Relaxed structures: LaAg2Si2

In LaAg2Si2, a fraction x of the Ag atoms was replaced by Co. Every composition used one cell of 10 atoms with 4 of these sites, and the atoms and the lattice relaxed.

LaAg2Si2 (Fmmm), relaxed in r2SCAN:
{"group": "Fmmm", "cell": {"a": 6.083, "b": 6.097, "c": 10.665}, "sites": [["Ag", "8f", 0.25, 0.25, 0.25], ["La", "4a", 0, 0, 0], ["Si", "8i", 0, 0, 0.3902]]}

LaAg2Si2 (Fmmm), relaxed in PBEsol:
{"group": "Fmmm", "cell": {"a": 6.014, "b": 6.025, "c": 10.538}, "sites": [["Ag", "8f", 0.25, 0.25, 0.25], ["La", "4a", 0, 0, 0], ["Si", "8i", 0, 0, 0.389]]}

LaAg2Si2 (Fmmm), relaxed in r2SCAN+rVV10:
{"group": "Fmmm", "cell": {"a": 6.058, "b": 6.072, "c": 10.622}, "sites": [["Ag", "8f", 0.25, 0.25, 0.25], ["La", "4a", 0, 0, 0], ["Si", "8i", 0, 0, 0.39]]}

La2CoAg3Si4 (C222), spin-polarized, not the ground state, relaxed in PBEsol:
{"group": "C222", "cell": {"a": 5.972, "b": 10.234, "c": 5.957}, "sites": [["Ag", "2a", 0, 0, 0], ["Ag", "2b", 0, 0.5, 0], ["Ag", "2c", 0, 0.5, 0.5], ["Co", "2d", 0, 0, 0.5], ["La", "4k", 0.25, 0.25, 0.7537], ["Si", "8l", 0.2314, 0.1335, 0.2714]]}

LaCoAgSi2 (F222), spin-polarized, relaxed in r2SCAN:
{"group": "F222", "cell": {"a": 5.959, "b": 5.965, "c": 10.231}, "sites": [["Ag", "4d", 0.25, 0.25, 0.75], ["Co", "4c", 0.25, 0.25, 0.25], ["La", "4a", 0, 0, 0], ["Si", "8g", 0, 0, 0.3813]]}

LaCoAgSi2 (F222), spin-polarized, relaxed in PBEsol:
{"group": "F222", "cell": {"a": 5.859, "b": 5.869, "c": 10.112}, "sites": [["Ag", "4c", 0.25, 0.25, 0.25], ["Co", "4d", 0.25, 0.25, 0.75], ["La", "4a", 0, 0, 0], ["Si", "8g", 0, 0, 0.3794]]}

LaCoAgSi2 (F222), spin-polarized, relaxed in r2SCAN+rVV10:
{"group": "F222", "cell": {"a": 5.935, "b": 5.942, "c": 10.202}, "sites": [["Ag", "4d", 0.25, 0.25, 0.75], ["Co", "4c", 0.25, 0.25, 0.25], ["La", "4a", 0, 0, 0], ["Si", "8g", 0, 0, 0.3812]]}

LaCoAgSi2 (F222), spin-polarized, relaxed in HSE06:
{"group": "F222", "cell": {"a": 5.991, "b": 5.992, "c": 10.279}, "sites": [["Ag", "4c", 0.25, 0.25, 0.25], ["Co", "4d", 0.25, 0.25, 0.75], ["La", "4a", 0, 0, 0], ["Si", "8g", 0, 0, 0.3836]]}

La2Co3AgSi4 (C222), spin-polarized, relaxed in PBEsol:
{"group": "C222", "cell": {"a": 5.775, "b": 9.854, "c": 5.797}, "sites": [["Ag", "2a", 0, 0, 0], ["Co", "2b", 0, 0.5, 0], ["Co", "2c", 0, 0.5, 0.5], ["Co", "2d", 0, 0, 0.5], ["La", "4k", 0.25, 0.25, 0.7509], ["Si", "8l", 0.235, 0.3804, 0.2678]]}

LaCo2Si2 (Fmmm), relaxed in r2SCAN:
{"group": "Fmmm", "cell": {"a": 5.57, "b": 5.572, "c": 10.33}, "sites": [["Co", "8f", 0.25, 0.25, 0.25], ["La", "4a", 0, 0, 0], ["Si", "8i", 0, 0, 0.3591]]}

LaCo2Si2 (Fmmm), relaxed in PBEsol:
{"group": "Fmmm", "cell": {"a": 5.552, "b": 5.553, "c": 10.105}, "sites": [["Co", "8f", 0.25, 0.25, 0.25], ["La", "4a", 0, 0, 0], ["Si", "8i", 0, 0, 0.3623]]}

LaCo2Si2 (Fmmm), relaxed in r2SCAN+rVV10:
{"group": "Fmmm", "cell": {"a": 5.561, "b": 5.563, "c": 10.257}, "sites": [["Co", "8f", 0.25, 0.25, 0.25], ["La", "4a", 0, 0, 0], ["Si", "8i", 0, 0, 0.3601]]}

LaCo2Si2 (Fmmm), relaxed in HSE06:
{"group": "Fmmm", "cell": {"a": 5.56, "b": 5.561, "c": 10.184}, "sites": [["Co", "8f", 0.25, 0.25, 0.25], ["La", "4a", 0, 0, 0], ["Si", "8i", 0, 0, 0.3592]]}
